Relaxed structures: NiAl2O4

One point defect at a time was put into NiAl2O4: O vacancy (next to 2 Al and 2 Ni); Ni-on-Al antisite (6-fold site); Al vacancy (4-fold site). The perfect cell has 28 atoms. Its lattice was held, and the atoms relaxed.

NiAl2O4 (Imma), spin-polarized, relaxed in r2SCAN (VASP):
{"group": "Imma", "cell": {"a": 5.615, "b": 5.728, "c": 8.056}, "sites": [["Al", "4a", 0, 0, 0], ["Al", "4e", 0, 0.25, 0.6324], ["Ni", "4c", 0.25, 0.25, 0.25], ["O", "8h", 0, 0.0028, 0.7661], ["O", "8i", 0.2346, 0.25, 0.9962]]}

NiAl2O4 (Imma), spin-polarized, relaxed in PBEsol (VASP):
{"group": "Imma", "cell": {"a": 5.612, "b": 5.734, "c": 8.06}, "sites": [["Al", "4a", 0, 0, 0], ["Al", "4e", 0, 0.25, 0.6318], ["Ni", "4c", 0.25, 0.25, 0.25], ["O", "8h", 0, 0.0016, 0.7657], ["O", "8i", 0.2342, 0.25, 0.9968]]}

A neutral O vacancy (next to 2 Al and 2 Ni) in NiAl2O4 (Imma), 28-atom cell, spin-polarized, relaxed in r2SCAN (VASP):
27
Lattice="-5.6149 0 0 0 -5.7279 0 0 0 8.0565" pbc="T T T"
O -4.304 -4.296 0.034
O -1.311 -4.296 0.034
Al 0 -2.854 0.039
Al -2.807 -4.4 1.094
O 0 -5.698 1.884
O 0 -2.801 1.91
Ni -4.084 -1.32 1.999
Ni -1.531 -1.32 1.999
O -2.807 -2.918 2.13
Al 0 -4.258 2.934
O -4.111 -4.335 3.972
O -1.504 -4.335 3.972
Al -2.807 -2.892 4.005
O -4.116 -1.446 4.054
O -1.498 -1.446 4.054
Al -2.807 -0.046 4.082
Al 0 -1.436 5.088
O -2.807 -2.857 5.9
O -2.807 -0.025 5.935
Ni -4.213 -4.296 6.047
Ni -1.402 -4.296 6.047
O 0 -2.847 6.174
O 0 -0.018 6.162
Al -2.807 -1.452 7.001
O -4.299 -1.429 8.024
O -1.316 -1.429 8.024
Al 0 -5.726 8.051

A neutral Ni-on-Al antisite (6-fold site) in NiAl2O4 (Imma), 28-atom cell, spin-polarized, relaxed in r2SCAN (VASP):
{"group": "P2/m", "cell": {"a": 5.728, "b": 5.615, "c": 8.056, "beta": 90.0}, "sites": [["Al", "1a", 0, 0, 0], ["Al", "1f", 0, 0.5, 0.5], ["Al", "1h", 0.5, 0.5, 0.5], ["Al", "2m", 0.2495, 0, 0.6276], ["Al", "2n", 0.2451, 0.5, 0.8693], ["Ni", "1d", 0.5, 0, 0], ["Ni", "4o", 0.2514, 0.2501, 0.2487], ["O", "2m", 0.0006, 0, 0.7615], ["O", "2m", 0.4934, 0, 0.2522], ["O", "2n", 0.0029, 0.5, 0.2667], ["O", "2n", 0.4969, 0.5, 0.7357], ["O", "4o", 0.236, 0.2407, 0.9972], ["O", "4o", 0.2486, 0.2685, 0.5028]]}

A neutral Ni-on-Al antisite (6-fold site) in NiAl2O4 (Imma), 28-atom cell, spin-polarized, relaxed in PBEsol (VASP):
{"group": "P2/m", "cell": {"a": 5.734, "b": 5.612, "c": 8.06, "beta": 90.0}, "sites": [["Al", "1a", 0, 0, 0], ["Al", "1f", 0, 0.5, 0.5], ["Al", "1h", 0.5, 0.5, 0.5], ["Al", "2m", 0.2502, 0, 0.628], ["Al", "2n", 0.2462, 0.5, 0.8701], ["Ni", "1d", 0.5, 0, 0], ["Ni", "4o", 0.251, 0.25, 0.2492], ["O", "2m", 0.0003, 0, 0.2384], ["O", "2m", 0.4911, 0, 0.2507], ["O", "2n", 0.0035, 0.5, 0.266], ["O", "2n", 0.4987, 0.5, 0.7359], ["O", "4o", 0.2374, 0.2395, 0.9985], ["O", "4o", 0.2489, 0.2684, 0.5024]]}

A neutral Al vacancy (4-fold site) in NiAl2O4 (Imma), 28-atom cell, spin-polarized, relaxed in r2SCAN (VASP):
27
Lattice="-5.6149 0 0 0 -5.7279 0 0 0 8.0565" pbc="T T T"
O 0 -2.822 1.894
O 0 -0.041 1.894
Ni -4.191 -1.432 2.035
Ni -1.424 -1.432 2.035
O -2.807 -2.675 2.234
O -2.807 -0.189 2.234
Al 0 -4.296 2.938
O -4.12 -4.296 4.027
O -1.495 -4.296 4.027
Al -2.807 -2.841 4.066
O -4.136 -1.432 4.107
O -1.479 -1.432 4.107
Al -2.807 -0.023 4.066
Al 0 -1.432 5.09
O -2.807 -2.86 5.944
O -2.807 -0.004 5.944
Ni -4.219 -4.296 6.047
Ni -1.396 -4.296 6.047
O 0 -5.714 6.1
O 0 -2.878 6.1
Al -2.807 -1.432 7.08
O -4.376 -4.296 7.9
O -1.239 -4.296 7.9
Al 0 -5.689 8.015
Al 0 -2.903 8.015
O -4.331 -1.432 8.025
O -1.284 -1.432 8.025

A neutral Al vacancy (4-fold site) in NiAl2O4 (Imma), 28-atom cell, spin-polarized, relaxed in PBEsol (VASP):
27
Lattice="-5.6123 0 0 0 -5.7341 0 0 0 8.0597" pbc="T T T"
O 0 -2.82 1.898
O 0 -0.047 1.898
Ni -4.192 -1.434 2.043
Ni -1.421 -1.434 2.043
O -2.806 -2.672 2.226
O -2.806 -0.195 2.226
Al 0 -4.301 2.943
O -4.118 -4.301 4.036
O -1.494 -4.301 4.036
Al -2.806 -2.847 4.062
O -4.131 -1.434 4.104
O -1.482 -1.434 4.104
Al -2.806 -0.02 4.062
Al 0 -1.434 5.09
O -2.806 -5.731 5.949
O -2.806 -2.871 5.949
Ni -4.219 -4.301 6.043
Ni -1.394 -4.301 6.043
O 0 -5.71 6.099
O 0 -2.891 6.099
Al -2.806 -1.434 7.092
O -4.36 -4.301 7.893
O -1.252 -4.301 7.893
Al 0 -5.688 8.022
Al 0 -2.913 8.022
O -4.333 -1.434 8.036
O -1.279 -1.434 8.036
